Computed properties of Nb2Rh2GaBi (I-42d)

Nb2Rh2GaBi was built from Nb2Co2GaBi (I-42d) by replacing Co by Rh.

We optimised the atoms and lattice with plane-wave HSE06 in our DFT code, keeping the symmetry. For comparison we relaxed it with r2SCAN (our DFT code) and the machine-learned potential MACE-MPA-0.

Computing times, on virtual CPUs of a shared AMD EPYC server
Method | k-points | One run
HSE06 (our DFT code) | 4×4×4 | 1.7 min on 4 CPUs
r2SCAN (our DFT code) | 6×6×6 | 2 min on 1 CPU
r2SCAN+rVV10 (our DFT code) | 6×6×6 | 65 s on 6 CPUs
HSE12s (our DFT code) | 3×3×3 | 65 s on 2 CPUs
MACE-MPA-0 | n/a | under 1 s on 1 CPU
PBEsol+DMFT (w2dynamics) | 6×6×6 | not given
One run is the wall time to compute the 12-atom cell from scratch, at fixed geometry with those k-points, plus any analysis of its bands, orbitals and charges, which differs between methods. Semilocal runs correct the energies, forces and stresses of HSE06 (our DFT code) and HSE12s (our DFT code) for a coarse k-mesh, and a single run's time leaves them out. DMFT's k-points and times are for primitive cells, which can have fewer atoms, and one run covers its bands and all the iterations of its loop.

Spin-orbit coupling is left out of the properties listed below, though the crystal holds Bi.

Band gap (eV): HSE06 gives 1.06, r2SCAN gives 0.67
Formation energy (eV/atom): HSE06 gives −0.554, r2SCAN gives −0.433, MACE-MPA-0 gives −0.241
Volume per atom (Å³): HSE06 gives 18.87, r2SCAN gives 19.16, MACE-MPA-0 gives 19.65
Bulk modulus (GPa): HSE06 gives 170, r2SCAN gives 162, MACE-MPA-0 gives 151
Harmonic-mean hole mass (m_e): HSE06 gives 0.53, r2SCAN gives 0.55
Shear modulus (GPa): HSE06 gives 69, r2SCAN gives 63, MACE-MPA-0 gives 58

In HSE06 the gap is direct. Local-orbital LDA in the program SIESTA disagrees on the band gap, giving 0.38 eV. vdW-DF2 typically makes a semiconductor's gap 1.0 eV too narrow. VdW-DF2 in the program VASP disagrees on the band gap, giving 0.39 eV. Dynamical mean-field theory (PBEsol+DMFT in w2dynamics; U = 3 eV and J = 0.48 eV on Nb d; U = 4.5 eV and J = 0.67 eV on Rh d) describes the paramagnet at 600 K. Such results depend on U and J, and a gap is typically 0.6 eV off. The paramagnet is an insulator, whose gap is set by a wide band with few states. It has a gap of about 0.4 eV and no large unscreened d moment.

At 0 K, PBEsol in our DFT code finds no imaginary vibration at the zone centre.

data_Nb2Rh2GaBi
_symmetry_space_group_name_H-M 'I-42d'
_symmetry_Int_Tables_number 122
_cell_length_a 6.102
_cell_length_b 6.102
_cell_length_c 12.163
_cell_angle_alpha 90
_cell_angle_beta 90
_cell_angle_gamma 90
loop_
_atom_site_label
_atom_site_fract_x
_atom_site_fract_y
_atom_site_fract_z
Rh1 0.25 0.2625 0.375
Ga1 0 0 0
Nb1 0 0 0.2426
Bi1 0 0 0.5